Relaxed structures: MgW4Ir5

In MgW4Ir5, one W atom in 16 (site 1 of 2) was replaced by Cr, Mn or Ta. All runs used one cell of 40 atoms, in which the atoms and the lattice relaxed.

MgW4Ir5 (P4/mmm), relaxed in PBEsol:
{"group": "P4/mmm", "cell": {"a": 2.78, "c": 19.112}, "sites": [["Ir", "1d", 0.5, 0.5, 0.5], ["Ir", "2h", 0.5, 0.5, 0.102], ["Ir", "2h", 0.5, 0.5, 0.2982], ["Mg", "1a", 0, 0, 0], ["W", "2g", 0, 0, 0.196], ["W", "2g", 0, 0, 0.3989]]}

Cr substituting for W (site 1 of 2) in MgW4Ir5 (P4/mmm), 1 in 16, spin-polarized, relaxed in r2SCAN:
{"group": "I4mm", "cell": {"a": 5.579, "c": 38.158}, "sites": [["Cr", "2a", 0, 0, 0.0983], ["Ir", "8c", 0.2465, 0.2465, 0.0515], ["Ir", "8c", 0.2483, 0.2483, 0.1483], ["Ir", "8c", 0.2497, 0.2497, 0.4497], ["Ir", "8c", 0.2499, 0.2499, 0.7495], ["Ir", "8c", 0.2499, 0.2499, 0.8511], ["Mg", "2a", 0, 0, 0], ["Mg", "2a", 0, 0, 0.5014], ["Mg", "4b", 0, 0.5, 0.0005], ["W", "2a", 0, 0, 0.1989], ["W", "2a", 0, 0, 0.3003], ["W", "2a", 0, 0, 0.4025], ["W", "2a", 0, 0, 0.5975], ["W", "2a", 0, 0, 0.6982], ["W", "2a", 0, 0, 0.8005], ["W", "2a", 0, 0, 0.9023], ["W", "4b", 0, 0.5, 0.0976], ["W", "4b", 0, 0.5, 0.1988], ["W", "4b", 0, 0.5, 0.3005], ["W", "4b", 0, 0.5, 0.4025]]}

Cr substituting for W (site 1 of 2) in MgW4Ir5 (P4/mmm), 1 in 16, spin-polarized, relaxed in PBEsol:
{"group": "I4mm", "cell": {"a": 5.55, "c": 38.142}, "sites": [["Cr", "2a", 0, 0, 0.0983], ["Ir", "8c", 0.2464, 0.2464, 0.052], ["Ir", "8c", 0.2477, 0.2477, 0.1484], ["Ir", "8c", 0.2497, 0.2497, 0.4493], ["Ir", "8c", 0.2498, 0.2498, 0.7495], ["Ir", "8c", 0.2499, 0.2499, 0.8508], ["Mg", "2a", 0, 0, 0.0001], ["Mg", "2a", 0, 0, 0.5014], ["Mg", "4b", 0, 0.5, 0.0006], ["W", "2a", 0, 0, 0.1991], ["W", "2a", 0, 0, 0.3002], ["W", "2a", 0, 0, 0.4021], ["W", "2a", 0, 0, 0.5979], ["W", "2a", 0, 0, 0.6984], ["W", "2a", 0, 0, 0.8003], ["W", "2a", 0, 0, 0.902], ["W", "4b", 0, 0.5, 0.0981], ["W", "4b", 0, 0.5, 0.1989], ["W", "4b", 0, 0.5, 0.3003], ["W", "4b", 0, 0.5, 0.4021]]}

Mn substituting for W (site 1 of 2) in MgW4Ir5 (P4/mmm), 1 in 16, spin-polarized, relaxed in r2SCAN:
{"group": "I4mm", "cell": {"a": 5.58, "c": 38.166}, "sites": [["Ir", "8c", 0.2463, 0.2463, 0.0515], ["Ir", "8c", 0.2487, 0.2487, 0.1484], ["Ir", "8c", 0.2497, 0.2497, 0.4496], ["Ir", "8c", 0.2497, 0.2497, 0.7495], ["Ir", "8c", 0.2498, 0.2498, 0.8511], ["Mg", "2a", 0, 0, 0.5016], ["Mg", "2a", 0, 0, 0.9999], ["Mg", "4b", 0, 0.5, 0.0004], ["Mn", "2a", 0, 0, 0.0987], ["W", "2a", 0, 0, 0.199], ["W", "2a", 0, 0, 0.3003], ["W", "2a", 0, 0, 0.4025], ["W", "2a", 0, 0, 0.5976], ["W", "2a", 0, 0, 0.6979], ["W", "2a", 0, 0, 0.8004], ["W", "2a", 0, 0, 0.9021], ["W", "4b", 0, 0.5, 0.0975], ["W", "4b", 0, 0.5, 0.1989], ["W", "4b", 0, 0.5, 0.3005], ["W", "4b", 0, 0.5, 0.4024]]}

Mn substituting for W (site 1 of 2) in MgW4Ir5 (P4/mmm), 1 in 16, spin-polarized, relaxed in PBEsol:
{"group": "I4mm", "cell": {"a": 5.548, "c": 38.144}, "sites": [["Ir", "8c", 0.2459, 0.2459, 0.0522], ["Ir", "8c", 0.2471, 0.2471, 0.1483], ["Ir", "8c", 0.2497, 0.2497, 0.7494], ["Ir", "8c", 0.2498, 0.2498, 0.4493], ["Ir", "8c", 0.2499, 0.2499, 0.8508], ["Mg", "2a", 0, 0, 0.0001], ["Mg", "2a", 0, 0, 0.5015], ["Mg", "4b", 0, 0.5, 0.0007], ["Mn", "2a", 0, 0, 0.0982], ["W", "2a", 0, 0, 0.1993], ["W", "2a", 0, 0, 0.3001], ["W", "2a", 0, 0, 0.4021], ["W", "2a", 0, 0, 0.5982], ["W", "2a", 0, 0, 0.6981], ["W", "2a", 0, 0, 0.8003], ["W", "2a", 0, 0, 0.9018], ["W", "4b", 0, 0.5, 0.0981], ["W", "4b", 0, 0.5, 0.1989], ["W", "4b", 0, 0.5, 0.3003], ["W", "4b", 0, 0.5, 0.4021]]}

Ta substituting for W (site 1 of 2) in MgW4Ir5 (P4/mmm), 1 in 16, relaxed in r2SCAN:
{"group": "I4mm", "cell": {"a": 5.596, "c": 38.207}, "sites": [["Ir", "8c", 0.248, 0.248, 0.6492], ["Ir", "8c", 0.2495, 0.2495, 0.5501], ["Ir", "8c", 0.2499, 0.2499, 0.4494], ["Ir", "8c", 0.2499, 0.2499, 0.2501], ["Ir", "8c", 0.25, 0.25, 0.8512], ["Mg", "2a", 0, 0, 0.5], ["Mg", "2a", 0, 0, 0], ["Mg", "4b", 0, 0.5, 0.4998], ["Ta", "2a", 0, 0, 0.0984], ["W", "2a", 0, 0, 0.1989], ["W", "2a", 0, 0, 0.3008], ["W", "2a", 0, 0, 0.4025], ["W", "2a", 0, 0, 0.5973], ["W", "2a", 0, 0, 0.6996], ["W", "2a", 0, 0, 0.8007], ["W", "2a", 0, 0, 0.9025], ["W", "4b", 0, 0.5, 0.0974], ["W", "4b", 0, 0.5, 0.1994], ["W", "4b", 0, 0.5, 0.3007], ["W", "4b", 0, 0.5, 0.4024]]}

Ta substituting for W (site 1 of 2) in MgW4Ir5 (P4/mmm), 1 in 16, relaxed in PBEsol:
{"group": "I4mm", "cell": {"a": 5.57, "c": 38.198}, "sites": [["Ir", "8c", 0.248, 0.248, 0.6495], ["Ir", "8c", 0.2496, 0.2496, 0.5506], ["Ir", "8c", 0.2499, 0.2499, 0.4489], ["Ir", "8c", 0.2499, 0.2499, 0.2501], ["Ir", "8c", 0.25, 0.25, 0.8509], ["Mg", "2a", 0, 0, 0.5], ["Mg", "2a", 0, 0, 0.9999], ["Mg", "4b", 0, 0.5, 0.4997], ["Ta", "2a", 0, 0, 0.0988], ["W", "2a", 0, 0, 0.1991], ["W", "2a", 0, 0, 0.3007], ["W", "2a", 0, 0, 0.402], ["W", "2a", 0, 0, 0.5978], ["W", "2a", 0, 0, 0.6997], ["W", "2a", 0, 0, 0.8005], ["W", "2a", 0, 0, 0.902], ["W", "4b", 0, 0.5, 0.0979], ["W", "4b", 0, 0.5, 0.1995], ["W", "4b", 0, 0.5, 0.3006], ["W", "4b", 0, 0.5, 0.402]]}
